Relaxed structures: MgC4H4O4

One point defect at a time was put into MgC4H4O4: O vacancy (site 1 of 2); O vacancy (site 2 of 2); H interstitial. The perfect cell has 26 atoms. Its lattice was held, and the atoms relaxed.

MgC4H4O4 (C2), relaxed in PBEsol (VASP):
{"group": "C2", "cell": {"a": 7.825, "b": 6.094, "c": 6.336, "beta": 108.93}, "sites": [["C", "4c", 0.0942, 0.4949, 0.5836], ["C", "4c", 0.1323, 0.6754, 0.7553], ["H", "4c", 0.121, 0.3394, 0.6788], ["H", "4c", 0.1977, 0.5032, 0.5], ["Mg", "2a", 0, 0.9983, 0], ["O", "4c", 0.0055, 0.8049, 0.7553], ["O", "4c", 0.2098, 0.1899, 0.1023]]}

A neutral O vacancy (site 1 of 2) in MgC4H4O4 (C2), 26-atom cell, relaxed in PBEsol (VASP):
25
Lattice="0 -6.0944 0 -1.861 3.0472 -5.9924 7.8251 0 -0.0045" pbc="T T T"
Mg 5.891 2.943 -5.941
Mg 1.78 -0.268 -5.759
O -0.538 -1.868 -5.392
O 3.22 0.956 -5.196
C 0.534 -1.796 -4.713
O 5.23 1.716 -4.57
H 0.898 -3.773 -4.362
C 4.248 0.924 -4.446
H 4.339 -1.098 -3.945
C 0.692 -2.9 -3.702
C 4.304 -0.145 -3.381
H -0.287 -3.115 -3.229
H 2.727 -2.41 -3.17
H 6.412 0.1 -2.939
H 3.339 -0.133 -2.846
C 1.81 -2.8 -2.687
C 5.459 -0.076 -2.41
H 2.105 -3.797 -2.317
H 5.583 -1.048 -1.897
C 1.549 -1.933 -1.479
O 0.569 -1.123 -1.505
C 5.328 -5.135 -1.321
O 4.296 -4.4 -1.289
O 6.258 -5.052 -0.452
O 2.332 -2.025 -0.48

A neutral O vacancy (site 2 of 2) in MgC4H4O4 (C2), 26-atom cell, relaxed in PBEsol (VASP):
25
Lattice="0 -6.0944 0 -1.861 3.0472 -5.9924 7.8251 0 -0.0045" pbc="T T T"
Mg 1.966 -0.103 -5.986
Mg -1.708 -3.064 -5.846
O 3.362 0.971 -5.185
O 0.878 -1.364 -4.986
C 0.035 -2.255 -4.689
O 5.389 1.699 -4.589
C 4.399 0.924 -4.447
H 4.45 -1.101 -3.916
H 0.208 -4.108 -3.709
H 2.365 -2.335 -3.462
C 0.337 -3.043 -3.434
C 4.446 -0.136 -3.371
H 6.577 0.014 -2.951
H -0.523 -2.85 -2.76
H 3.489 -0.1 -2.823
C 1.663 -2.796 -2.735
H 2.148 -3.731 -2.412
C 5.618 -0.082 -2.414
H 5.7 -1.033 -1.855
C 1.609 -1.851 -1.562
O 0.647 -1.028 -1.487
C 5.554 -5.087 -1.371
O 4.555 -4.303 -1.385
O 2.541 -1.884 -0.692
O 6.484 -5.002 -0.505

A neutral H interstitial in MgC4H4O4 (C2), 26-atom cell, spin-polarized, relaxed in PBEsol (VASP):
27
Lattice="0 -6.0944 0 -1.861 3.0472 -5.9924 7.8251 0 -0.0045" pbc="T T T"
Mg 5.902 -2.971 -5.92
O 3.688 0.798 -5.565
O -0.534 -1.765 -5.297
C 0.425 -1.841 -4.457
O 1.401 -1.033 -4.466
C 4.459 0.975 -4.55
O 5.27 1.941 -4.49
H 0.418 -3.897 -4.036
H 4.342 -1.04 -3.92
C 0.404 -2.959 -3.447
C 4.401 -0.044 -3.446
H 6.463 0.367 -2.968
H -0.58 -2.952 -2.945
H 2.52 -2.87 -2.939
H 3.425 0.082 -2.94
C 1.535 -2.949 -2.445
C 5.537 0.039 -2.448
H 5.759 -0.964 -2.044
H 1.569 -3.908 -1.894
O 4.361 -4.142 -1.476
C 1.449 -1.868 -1.4
O 0.441 -1.099 -1.397
C 5.217 -5.112 -1.329
O 6.458 -4.704 -0.654
O 2.379 -1.772 -0.532
H 6.292 -3.783 -0.314
Mg 3.79 -3.01 -0.036
